Relaxed structures: AlBN2

A uniaxial stress strained AlBN2 along [0001]. Positive strain is tensile. The atoms and the rest of the lattice relaxed, so that the only stress is the imposed one.

AlBN2 (P3m1), -1.2% uniaxial strain along [0001], relaxed in PBEsol (Quantum ESPRESSO):
{"group": "P3m1", "cell": {"a": 2.858, "c": 4.613}, "sites": [["Al", "1b", "1/3", "2/3", 0.4949], ["B", "1a", 0, 0, 0.0134], ["N", "1a", 0, 0, 0.3404], ["N", "1b", "1/3", "2/3", 0.9013]]}

AlBN2 (P3m1), +1.2% uniaxial strain along [0001], relaxed in PBEsol (Quantum ESPRESSO):
{"group": "P3m1", "cell": {"a": 2.845, "c": 4.725}, "sites": [["Al", "1b", "1/3", "2/3", 0.4968], ["B", "1a", 0, 0, 0.0145], ["N", "1a", 0, 0, 0.3378], ["N", "1b", "1/3", "2/3", 0.9009]]}

AlBN2 (P3m1), +2.4% uniaxial strain along [0001], relaxed in PBEsol (Quantum ESPRESSO):
{"group": "P3m1", "cell": {"a": 2.839, "c": 4.781}, "sites": [["Al", "1b", "1/3", "2/3", 0.4974], ["B", "1a", 0, 0, 0.015], ["N", "1a", 0, 0, 0.3367], ["N", "1b", "1/3", "2/3", 0.9009]]}

AlBN2 (P3m1), +2.4% uniaxial strain along [0001], other dimensions held, relaxed in PBEsol (Quantum ESPRESSO):
{"group": "P3m1", "cell": {"a": 2.851, "c": 4.781}, "sites": [["Al", "1b", "1/3", "2/3", 0.4969], ["B", "1a", 0, 0, 0.0152], ["N", "1a", 0, 0, 0.3371], ["N", "1b", "1/3", "2/3", 0.9008]]}
